Relaxed structures: GaAlSb2

In GaAlSb2, one Al atom in 8 was replaced by Si, Ni or Ge. All runs used one cell of 32 atoms, in which the atoms and the lattice relaxed.

Si substituting for Al in GaAlSb2 (Pmc21), 1 in 8, relaxed in PBEsol (VASP):
32
Lattice="0 7.5463 7.0973 0 -7.5318 7.0817 8.6682 0.0073 7.0895" pbc="T T T"
Ga 2.125 -1.26 3.529
Si 0 2.535 3.541
Sb 2.131 1.281 4.399
Sb 0 -2.529 4.459
Al 0 -2.486 7.133
Al 4.333 -2.509 7.083
Ga 6.483 1.245 7.14
Ga 2.143 1.276 7.089
Al 0 4.999 7.085
Sb 0 -5.02 8.008
Sb 6.512 -1.269 7.963
Sb 2.18 -1.231 7.962
Sb 0 2.514 7.996
Sb 4.316 2.52 7.961
Sb 2.156 6.27 7.97
Al 4.354 -4.983 10.617
Ga 6.544 -1.253 10.618
Ga 2.189 -1.25 10.616
Al 4.314 2.556 10.625
Al 0 2.514 10.661
Sb 6.502 -6.296 11.549
Sb 0 -2.529 11.472
Sb 4.357 -2.472 11.505
Sb 6.537 1.288 11.488
Sb 4.311 5.067 11.513
Sb 2.166 1.243 11.557
Al 4.335 -2.501 14.172
Ga 2.185 1.253 14.23
Ga 6.525 1.283 14.178
Sb 6.489 -1.223 15.051
Sb 4.352 2.528 15.051
Ga 6.479 -1.243 17.706

Ge substituting for Al in GaAlSb2 (Pmc21), 1 in 8, relaxed in PBEsol (VASP):
32
Lattice="0 7.543 7.1266 0 -7.5316 7.1144 8.6843 0.0057 7.1205" pbc="T T T"
Ga 2.16 -1.27 3.545
Ge 0 2.521 3.551
Sb 0 -2.515 4.454
Sb 2.176 1.225 4.46
Al 0 -2.483 7.136
Al 4.345 -2.502 7.117
Ga 2.167 1.266 7.132
Ga 6.495 1.252 7.134
Al 0 5.024 7.133
Sb 0 -5.031 7.955
Sb 2.18 -1.233 8.012
Sb 6.516 -1.245 8.013
Sb 0 2.506 8.011
Sb 4.338 2.517 8.003
Sb 2.168 6.292 8.019
Al 4.338 -5.006 10.672
Ga 6.525 -1.264 10.665
Ga 2.185 -1.238 10.668
Al 0 2.51 10.695
Al 4.346 2.532 10.678
Sb 6.506 -6.282 11.585
Sb 0 -2.463 11.56
Sb 4.341 -2.49 11.563
Sb 6.509 1.231 11.581
Sb 2.178 1.255 11.591
Sb 4.343 5.047 11.57
Al 4.339 -2.496 14.238
Ga 2.189 1.258 14.254
Ga 6.517 1.271 14.253
Sb 6.504 -1.228 15.132
Sb 4.346 2.522 15.124
Ga 6.499 -1.232 17.789
